Computed properties of Zn2TlAlCl4 (Cm)

This crystal was built from Hg2InAlCl4 (P1) by replacing In by Tl, then replacing Hg by Zn.

Method
We optimised the atoms and lattice with plane-wave r2SCAN in VASP, keeping the symmetry. For comparison we relaxed it with PBEsol (GPAW).

Computing times, on virtual CPUs of a shared Intel Xeon server
Method | k-points | One run
r2SCAN (VASP) | 4×4×4 | not given
r2SCAN (GPAW) | 4×4×4 | 23 min on 8 CPUs
PBEsol (GPAW) | 4×4×4 | 5.9 min on 2 CPUs
rSCAN (VASP) | 4×4×4 | not given
SCAN+rVV10 (VASP) | 4×4×4 | not given
HSE06 (VASP) | 2×2×2 | not given
One run is the wall time to compute the 8-atom cell from scratch, at fixed geometry with those k-points, plus any analysis of its bands, orbitals and charges, which differs between methods.

Properties
Formation energy (eV/atom): r2SCAN gives −0.968, PBEsol gives −0.796
Volume per atom (Å³): r2SCAN gives 27.37, PBEsol gives 25.94

It has no band gap in r2SCAN. Local-orbital PBEsol in the program SIESTA has no result, as its relaxation didn't settle in 14 steps. The hybrid B1WC in the program VASP has no result, as it ends with partly filled bands, in which exact exchange at long range can trap a run.

Structure
The crystal is monoclinic (Cm). Its primitive cell in fractional coordinates:
a, b, c = 5.537, 6.622, 6.594 Å; α, β, γ = 88.42°, 65.18°, 86.23°
Al 0.6758 0.6244 0.6556
Cl 0.29 0.6587 0.6556
Cl 0.6492 0.467 0.9493
Cl 0.7713 0.9384 0.6556
Cl 0.9429 0.467 0.3618
Tl 0.2494 0.1691 0.6556
Zn 0.0307 0.0282 0.1356
Zn 0.5107 0.0282 0.1756

Al has 4 Cl at 2.13 to 2.18 Å.